Relaxed structures: In5AlP4As2

One point defect at a time was put into In5AlP4As2: P-on-As antisite (next to 4 In); Al-on-In antisite (site 4 of 5); In interstitial. The perfect cell has 36 atoms. Its lattice was held, and the atoms relaxed.

A neutral P-on-As antisite (next to 4 In) in In5AlP4As2 (P3m1), 36-atom cell, relaxed in r2SCAN (VASP):
{"group": "P31m", "cell": {"a": 7.21, "c": 20.538}, "sites": [["Al", "3c", 0, 0.3339, 0.1708], ["As", "1a", 0, 0, 0.1345], ["As", "2b", "1/3", "2/3", 0.1334], ["As", "2b", "1/3", "2/3", 0.7911], ["In", "1a", 0, 0, 0.0053], ["In", "1a", 0, 0, 0.3288], ["In", "1a", 0, 0, 0.6656], ["In", "2b", "1/3", "2/3", 0.0037], ["In", "2b", "1/3", "2/3", 0.3295], ["In", "2b", "1/3", "2/3", 0.6626], ["In", "3c", 0, 0.3259, 0.837], ["In", "3c", 0, 0.3324, 0.4965], ["P", "1a", 0, 0, 0.4536], ["P", "1a", 0, 0, 0.791], ["P", "2b", "1/3", "2/3", 0.4544], ["P", "3c", 0, 0.3317, 0.6214], ["P", "3c", 0, 0.3319, 0.9618], ["P", "3c", 0, 0.3338, 0.2865]]}

A neutral P-on-As antisite (next to 4 In) in In5AlP4As2 (P3m1), 36-atom cell, relaxed in PBEsol (VASP):
{"group": "P31m", "cell": {"a": 7.185, "c": 20.457}, "sites": [["Al", "3c", 0, 0.666, 0.8292], ["As", "1a", 0, 0, 0.8656], ["As", "2b", "1/3", "2/3", 0.209], ["As", "2b", "1/3", "2/3", 0.8669], ["In", "1a", 0, 0, 0.3345], ["In", "1a", 0, 0, 0.6711], ["In", "1a", 0, 0, 0.9948], ["In", "2b", "1/3", "2/3", 0.3376], ["In", "2b", "1/3", "2/3", 0.6702], ["In", "2b", "1/3", "2/3", 0.9965], ["In", "3c", 0, 0.6677, 0.5036], ["In", "3c", 0, 0.6744, 0.163], ["P", "1a", 0, 0, 0.2091], ["P", "1a", 0, 0, 0.5464], ["P", "2b", "1/3", "2/3", 0.5454], ["P", "3c", 0, 0.6661, 0.713], ["P", "3c", 0, 0.6682, 0.0383], ["P", "3c", 0, 0.6684, 0.3787]]}

A neutral Al-on-In antisite (site 4 of 5) in In5AlP4As2 (P3m1), 36-atom cell, relaxed in r2SCAN (VASP):
{"group": "P31m", "cell": {"a": 7.21, "c": 20.538}, "sites": [["Al", "1a", 0, 0, 0.171], ["Al", "1a", 0, 0, 0.8382], ["Al", "2b", "1/3", "2/3", 0.1695], ["As", "3c", 0, 0.6683, 0.1326], ["As", "3c", 0, 0.6844, 0.7939], ["In", "1a", 0, 0, 0.4953], ["In", "2b", "1/3", "2/3", 0.4977], ["In", "2b", "1/3", "2/3", 0.8377], ["In", "3c", 0, 0.6656, 0.3291], ["In", "3c", 0, 0.6698, 0.6647], ["In", "3c", 0, 0.67, 0.0028], ["P", "1a", 0, 0, 0.2869], ["P", "1a", 0, 0, 0.62], ["P", "1a", 0, 0, 0.9552], ["P", "2b", "1/3", "2/3", 0.2856], ["P", "2b", "1/3", "2/3", 0.6231], ["P", "2b", "1/3", "2/3", 0.9623], ["P", "3c", 0, 0.6653, 0.4542]]}

A neutral Al-on-In antisite (site 4 of 5) in In5AlP4As2 (P3m1), 36-atom cell, relaxed in PBEsol (VASP):
{"group": "P31m", "cell": {"a": 7.185, "c": 20.457}, "sites": [["Al", "1a", 0, 0, 0.1617], ["Al", "1a", 0, 0, 0.8289], ["Al", "2b", "1/3", "2/3", 0.8305], ["As", "3c", 0, 0.3163, 0.2063], ["As", "3c", 0, 0.3317, 0.8675], ["In", "1a", 0, 0, 0.5048], ["In", "2b", "1/3", "2/3", 0.1623], ["In", "2b", "1/3", "2/3", 0.5024], ["In", "3c", 0, 0.3301, 0.9973], ["In", "3c", 0, 0.3303, 0.3356], ["In", "3c", 0, 0.3345, 0.6708], ["P", "1a", 0, 0, 0.0444], ["P", "1a", 0, 0, 0.3801], ["P", "1a", 0, 0, 0.7126], ["P", "2b", "1/3", "2/3", 0.0377], ["P", "2b", "1/3", "2/3", 0.377], ["P", "2b", "1/3", "2/3", 0.714], ["P", "3c", 0, 0.3347, 0.5457]]}

A neutral In interstitial in In5AlP4As2 (P3m1), 36-atom cell, relaxed in r2SCAN (VASP):
{"group": "P31m", "cell": {"a": 7.21, "c": 20.538}, "sites": [["Al", "3c", 0, 0.6667, 0.1759], ["As", "3c", 0, 0.2994, 0.7881], ["As", "3c", 0, 0.3327, 0.1405], ["In", "1a", 0, 0, 0.8987], ["In", "3c", 0, 0.3314, 0.6596], ["In", "3c", 0, 0.3315, 0.0127], ["In", "3c", 0, 0.3328, 0.3314], ["In", "3c", 0, 0.6243, 0.8364], ["In", "3c", 0, 0.6661, 0.4955], ["P", "3c", 0, 0.3328, 0.4553], ["P", "3c", 0, 0.659, 0.9655], ["P", "3c", 0, 0.6651, 0.6199], ["P", "3c", 0, 0.666, 0.2904]]}

A neutral In interstitial in In5AlP4As2 (P3m1), 36-atom cell, relaxed in PBEsol (VASP):
{"group": "P31m", "cell": {"a": 7.185, "c": 20.457}, "sites": [["Al", "3c", 0, 0.3332, 0.8244], ["As", "3c", 0, 0.6673, 0.8599], ["As", "3c", 0, 0.7114, 0.2118], ["In", "1a", 0, 0, 0.1029], ["In", "3c", 0, 0.3341, 0.5043], ["In", "3c", 0, 0.3844, 0.1632], ["In", "3c", 0, 0.6672, 0.6683], ["In", "3c", 0, 0.6686, 0.3405], ["In", "3c", 0, 0.6691, 0.9879], ["P", "3c", 0, 0.334, 0.7092], ["P", "3c", 0, 0.335, 0.3797], ["P", "3c", 0, 0.3407, 0.0348], ["P", "3c", 0, 0.6674, 0.5443]]}
